Relaxed structures from a DFT study of Y on Pb's site in PbTiO3 (P4mm)

They can include metastable forms and reference structures, such as a clean host or a free molecule. Learned potentials proposed many of the starting structures, and made any amorphous part.

A periodic cell (O36Pb11Ti12Y, charge +1), relaxed in r2SCAN:
60
Lattice="7.6846 -3.8423 4.4826 3.8423 7.6846 -4.4826 -3.8423 7.6846 4.4826" pbc="T T T"
Y 3.833 7.675 -4.21
O 3.832 5.807 -2.79
Ti 5.762 5.76 -2.298
O 1.643 1.641 -0.624
O 1.921 9.603 -0.553
O 1.908 5.782 -0.538
O 5.739 5.765 -0.54
Pb -0.02 3.843 0.124
Pb 7.722 3.832 0.099
Pb 3.87 3.874 0.136
Pb 0.01 7.698 0.097
Pb 3.843 7.71 0.141
Pb 7.683 7.692 0.096
Pb -0.028 11.532 0.142
Pb 3.821 11.507 0.124
O 1.862 -0.016 1.681
O 5.799 -0.026 1.692
O -0.012 1.869 1.671
O 3.826 1.889 1.684
O 7.714 1.938 1.659
O 1.899 3.828 1.693
O 5.753 3.838 1.676
O 9.652 3.84 1.683
O 7.713 5.738 1.656
O -0.025 5.786 1.732
O 3.845 5.758 1.701
O 1.932 7.702 1.713
O 5.8 7.712 1.71
O 3.859 9.648 1.734
O 1.883 11.543 1.699
O -0.023 9.586 1.755
Ti 1.914 1.915 2.146
Ti 5.78 1.905 2.104
Ti 1.899 5.779 2.134
Ti 5.784 5.776 2.115
Ti 5.821 9.663 2.084
Ti 9.603 1.911 2.189
Ti 9.606 5.769 2.173
Ti 1.906 9.608 2.174
O 6.042 -2.191 3.824
O -2.198 6.029 3.846
O 6.067 9.894 3.823
O 1.895 1.894 3.9
O 5.802 1.903 3.859
O 1.923 5.805 3.891
O 5.812 5.774 3.871
O 1.92 9.599 3.931
Pb 3.873 3.856 4.422
Pb -0.014 7.666 4.597
Pb 3.822 7.669 4.569
O 3.852 1.935 6.003
O 1.943 3.848 6.004
O 5.734 3.844 6.042
O 3.852 5.75 6.016
O 5.759 0.002 6.198
O -0.003 5.756 6.212
O 5.756 7.682 6.218
Ti 5.719 1.974 6.587
Ti 1.974 5.715 6.566
Ti 5.722 5.714 6.603

A periodic cell (O69Pb22Ti23Y, charge +1), relaxed in r2SCAN:
115
Lattice="-11.5269 3.8423 0 0 -11.5269 4.4826 -3.8423 7.6846 8.9651" pbc="T T T"
Y -11.526 3.84 0.267
O -3.821 -1.892 1.682
O -9.62 0.023 1.68
O -5.779 0.004 1.675
O -1.863 0.003 1.682
O -7.699 1.945 1.671
O -3.817 1.902 1.672
O -11.523 1.976 1.686
O -9.658 3.841 1.672
Ti -9.611 -1.925 2.142
Ti -5.756 -1.919 2.128
Ti -5.761 1.926 2.111
Ti -1.914 -1.92 2.174
Ti -9.598 1.927 2.169
Ti -1.912 1.926 2.16
O -9.884 -6.047 3.836
O -5.736 -5.784 3.908
O -1.91 -5.753 3.903
O -9.605 -1.907 3.897
O -5.773 -1.929 3.885
O -1.916 -1.914 3.929
O -9.592 1.931 3.923
O -5.765 1.938 3.869
O -1.911 1.937 3.915
O -9.591 5.768 3.908
Pb -7.706 -7.694 4.566
Pb -3.855 -7.667 4.588
Pb -11.515 -3.858 4.564
Pb -7.662 -3.815 4.587
Pb -3.829 -3.838 4.59
Pb -11.51 0.008 4.599
Pb -7.68 0.023 4.591
Pb -3.842 0.017 4.606
Pb -3.842 3.83 4.573
Pb -11.512 3.867 4.617
Pb -7.663 3.871 4.626
O -5.744 -7.691 6.126
O -1.892 -7.705 6.134
O -7.703 -5.793 6.13
O -9.613 -3.864 6.143
O -5.774 -3.846 6.149
O -11.511 -1.924 6.147
O -7.686 -1.936 6.135
O -11.521 -5.816 6.156
O -3.835 -5.779 6.155
O -1.912 -3.841 6.172
O -3.843 -1.92 6.176
O -9.591 0.005 6.186
O -5.77 0.012 6.166
O -11.508 1.933 6.178
O -7.672 1.941 6.18
O -3.842 1.922 6.185
O -13.444 3.856 6.173
O -9.592 3.861 6.197
O -5.738 3.873 6.22
O -11.524 5.777 6.196
O -7.66 5.799 6.235
O -13.468 7.708 6.222
Ti -9.602 -5.763 6.634
Ti -5.773 -5.775 6.584
Ti -1.899 -5.77 6.593
Ti -9.602 -1.922 6.609
Ti -5.766 -1.903 6.604
Ti -1.905 -1.905 6.611
Ti -9.59 1.933 6.638
Ti -5.758 1.941 6.648
Ti -13.446 5.779 6.647
Ti -5.704 5.824 6.591
Ti -9.595 5.778 6.657
O -5.794 -5.792 8.339
O -13.413 -1.952 8.348
O -5.473 6.052 8.33
O -13.728 9.887 8.325
O -9.6 -1.932 8.369
O -5.792 -1.899 8.359
O -13.416 1.945 8.367
O -9.586 1.941 8.399
O -5.766 1.916 8.404
O -13.444 5.756 8.405
O -9.624 5.783 8.416
Pb -3.834 -3.84 8.905
Pb -11.533 -3.819 9.119
Pb -7.702 -3.834 9.065
Pb -11.495 -0.007 9.053
Pb -7.664 -0.018 9.104
Pb -3.839 0.019 9.051
Pb -11.543 3.825 9.094
Pb -7.705 3.812 9.099
Pb -3.843 3.862 9.08
Pb -11.515 7.656 9.085
Pb -7.657 7.686 9.066
O -3.839 -5.739 10.494
O -5.735 -3.841 10.495
O -3.839 -1.94 10.498
O -13.466 0.001 10.495
O -11.528 5.772 10.646
O -9.613 -3.832 10.673
O -11.545 -1.893 10.707
O -7.664 -1.943 10.708
O -9.584 -0.005 10.664
O -5.738 -0.021 10.702
O -11.541 1.898 10.708
O -7.674 1.934 10.653
O -3.838 1.929 10.653
O -13.463 3.824 10.702
O -9.592 3.839 10.653
O -5.744 3.863 10.656
Ti -5.708 -1.976 11.065
Ti -13.496 -1.866 11.065
Ti -9.601 -1.922 11.139
Ti -13.495 1.868 11.061
Ti -9.609 1.91 11.116
Ti -5.75 1.916 11.112
O -5.48 -2.206 12.807
O -9.6 -1.924 12.892

A periodic cell (O36Pb11Ti12Y, charge +1), relaxed in HSE06:
60
Lattice="7.6846 -3.8423 4.4826 3.8423 7.6846 -4.4826 -3.8423 7.6846 4.4826" pbc="T T T"
Y 3.834 7.673 -4.191
O 3.832 5.806 -2.8
Ti 5.764 5.759 -2.294
O 1.643 1.64 -0.652
O 1.908 5.778 -0.574
O 5.736 5.763 -0.576
O 1.923 9.605 -0.591
Pb 7.717 3.832 0.133
Pb 0.008 7.701 0.12
Pb 7.691 7.69 0.13
Pb -0.017 3.846 0.156
Pb 3.861 3.862 0.177
Pb 3.838 7.709 0.175
Pb -0.025 11.524 0.172
Pb 3.823 11.516 0.157
O 1.859 -0.016 1.672
O 5.807 -0.027 1.689
O -0.013 1.866 1.662
O 3.825 1.882 1.687
O 7.712 1.94 1.659
O 1.891 3.83 1.696
O 5.747 3.837 1.669
O 9.657 3.84 1.67
O 7.71 5.737 1.655
O -0.029 5.79 1.732
O 3.844 5.756 1.691
O 1.931 7.702 1.704
O 5.801 7.714 1.705
O 3.863 9.652 1.729
O 1.884 11.542 1.7
O -0.026 9.582 1.755
Ti 5.781 1.906 2.118
Ti 1.898 5.782 2.146
Ti 5.783 5.776 2.125
Ti 5.827 9.669 2.092
Ti 1.914 1.917 2.153
Ti 9.601 1.911 2.191
Ti 9.602 5.771 2.174
Ti 1.906 9.606 2.182
O 6.043 -2.19 3.797
O 5.801 1.903 3.831
O 5.807 5.772 3.84
O -2.198 6.027 3.818
O 6.066 9.892 3.793
O 1.893 1.894 3.869
O 1.922 5.805 3.862
O 1.919 9.597 3.899
Pb 3.866 3.855 4.448
Pb -0.008 7.668 4.631
Pb 3.832 7.673 4.6
O 3.853 1.932 5.996
O 5.734 3.845 6.033
O 1.94 3.851 6
O 3.854 5.753 6.009
O 5.763 0.007 6.2
O 0.002 5.761 6.218
O 5.763 7.679 6.223
Ti 5.714 1.98 6.597
Ti 1.983 5.712 6.576
Ti 5.719 5.709 6.614

A periodic cell (O36Pb11Ti12Y, net moment 1 μB), relaxed in HSE06:
60
Lattice="7.6846 -3.8423 4.4826 3.8423 7.6846 -4.4826 -3.8423 7.6846 4.4826" pbc="T T T"
Y 3.826 7.682 -4.161
O 3.782 5.811 -2.811
Ti 5.755 5.764 -2.218
O 1.624 1.646 -0.668
O 1.907 5.782 -0.576
O 1.917 9.598 -0.589
O 5.736 5.769 -0.439
Pb 7.704 3.856 0.116
Pb 0.011 7.7 0.126
Pb 7.668 7.673 0.115
Pb -0.015 3.846 0.157
Pb 3.886 3.887 0.161
Pb 3.86 7.691 0.165
Pb -0.022 11.527 0.203
Pb 3.821 11.514 0.187
O 7.715 1.949 1.64
O 5.83 -0.016 1.681
O 1.866 0.054 1.655
O -0.023 1.892 1.664
O 3.843 1.907 1.686
O 1.893 3.839 1.676
O 5.761 3.837 1.675
O 9.636 3.857 1.672
O 7.72 5.747 1.659
O -0.036 5.789 1.732
O 3.84 5.757 1.703
O 1.93 7.691 1.688
O 5.81 7.716 1.712
O 3.878 9.629 1.734
O 1.885 11.469 1.69
O -0.043 9.558 1.751
Ti 1.917 1.904 2.148
Ti 5.79 1.906 2.107
Ti 1.896 5.781 2.135
Ti 5.787 5.778 2.095
Ti 5.828 9.667 2.088
Ti 9.607 1.918 2.184
Ti 9.606 5.775 2.175
Ti 1.906 9.619 2.177
O 6.042 -2.192 3.794
O 5.811 1.901 3.823
O 5.812 5.768 3.817
O -2.202 6.03 3.819
O 6.066 9.901 3.789
O 1.903 1.883 3.872
O 1.927 5.802 3.852
O 1.922 9.605 3.904
Pb 3.869 3.849 4.436
Pb 3.83 7.675 4.594
Pb -0.012 7.666 4.661
O 3.857 1.923 5.992
O 1.968 3.836 5.99
O 5.721 3.835 6.027
O 3.856 5.746 5.981
O 5.757 0.011 6.201
O 0.071 5.751 6.201
O 5.743 7.672 6.216
Ti 5.71 1.976 6.594
Ti 1.97 5.711 6.566
Ti 5.709 5.71 6.597

A periodic cell (O36Pb11Ti12Y, charge +1), relaxed in DD-RSH-CAM:
60
Lattice="7.6846 -3.8423 4.4826 3.8423 7.6846 -4.4826 -3.8423 7.6846 4.4826" pbc="T T T"
Y 3.835 7.673 -4.181
O 3.832 5.805 -2.809
Ti 5.762 5.759 -2.298
O 1.64 1.636 -0.666
O 1.911 5.781 -0.592
O 5.735 5.764 -0.593
O 1.924 9.601 -0.61
Pb 7.715 3.833 0.147
Pb 0.008 7.699 0.138
Pb 7.684 7.693 0.147
Pb -0.014 3.851 0.176
Pb 3.865 3.87 0.189
Pb 3.841 7.708 0.182
Pb -0.023 11.523 0.192
Pb 3.825 11.509 0.175
O 1.86 -0.016 1.665
O 5.808 -0.027 1.69
O -0.012 1.868 1.654
O 3.825 1.885 1.689
O 7.711 1.942 1.667
O 1.895 3.831 1.701
O 5.747 3.837 1.669
O 9.654 3.84 1.662
O 7.71 5.737 1.663
O -0.028 5.793 1.733
O 3.844 5.758 1.689
O 1.935 7.703 1.705
O 5.802 7.715 1.705
O 3.863 9.651 1.727
O 1.885 11.541 1.704
O -0.026 9.58 1.753
Ti 1.911 1.915 2.149
Ti 5.78 1.905 2.118
Ti 1.898 5.784 2.146
Ti 5.782 5.777 2.121
Ti 5.827 9.669 2.091
Ti 9.604 1.911 2.185
Ti 9.605 5.771 2.167
Ti 1.906 9.606 2.182
O 6.047 -2.193 3.783
O 5.796 1.906 3.819
O 1.927 5.803 3.85
O 5.801 5.768 3.824
O -2.202 6.032 3.802
O 6.069 9.897 3.779
O 1.897 1.897 3.853
O 1.919 9.595 3.887
Pb 3.866 3.855 4.459
Pb 3.828 7.67 4.623
Pb -0.008 7.667 4.651
O 3.852 1.934 6.003
O 5.731 3.845 6.037
O 1.942 3.851 6.006
O 3.853 5.751 6.016
O 5.759 0.008 6.2
O 0.002 5.757 6.218
O 5.761 7.677 6.224
Ti 5.715 1.982 6.594
Ti 1.982 5.711 6.576
Ti 5.718 5.708 6.611

A periodic cell (O36Pb11Ti12Y, net moment 1 μB), relaxed in DD-RSH-CAM:
60
Lattice="7.6846 -3.8423 4.4826 3.8423 7.6846 -4.4826 -3.8423 7.6846 4.4826" pbc="T T T"
Y 3.829 7.68 -4.165
O 3.77 5.809 -2.82
Ti 5.751 5.765 -2.19
O 1.618 1.644 -0.686
O 1.914 5.786 -0.595
O 1.922 9.591 -0.604
O 5.733 5.768 -0.401
Pb 7.705 3.854 0.14
Pb 0.011 7.706 0.135
Pb 7.661 7.679 0.145
Pb -0.012 3.847 0.175
Pb 3.896 3.896 0.181
Pb 3.858 7.691 0.188
Pb -0.016 11.537 0.212
Pb 3.815 11.514 0.21
O 7.714 1.948 1.645
O 5.831 -0.019 1.683
O 1.86 0.053 1.651
O -0.022 1.891 1.66
O 3.841 1.9 1.691
O 1.893 3.839 1.68
O 5.76 3.83 1.671
O 9.644 3.861 1.669
O 7.724 5.748 1.658
O -0.036 5.793 1.727
O 3.833 5.757 1.699
O 1.929 7.692 1.693
O 5.81 7.722 1.707
O -0.041 9.562 1.747
O 3.879 9.636 1.737
O 1.885 11.466 1.69
Ti 1.916 1.909 2.142
Ti 5.79 1.904 2.107
Ti 1.893 5.782 2.135
Ti 5.786 5.778 2.071
Ti 5.831 9.669 2.088
Ti 9.604 1.919 2.175
Ti 9.607 5.778 2.175
Ti 1.907 9.61 2.176
O 6.049 -2.198 3.777
O 5.809 1.904 3.811
O 1.932 5.8 3.839
O 5.799 5.761 3.784
O -2.206 6.035 3.804
O 6.065 9.908 3.775
O 1.905 1.882 3.852
O 1.922 9.602 3.887
Pb 3.87 3.85 4.444
Pb 3.828 7.671 4.61
Pb -0.023 7.657 4.681
O 3.857 1.925 5.994
O 1.969 3.836 5.992
O 5.722 3.835 6.023
O 3.857 5.745 5.98
O 5.76 0.013 6.2
O 0.081 5.749 6.203
O 5.742 7.67 6.217
Ti 5.708 1.978 6.593
Ti 1.977 5.707 6.561
Ti 5.709 5.705 6.594
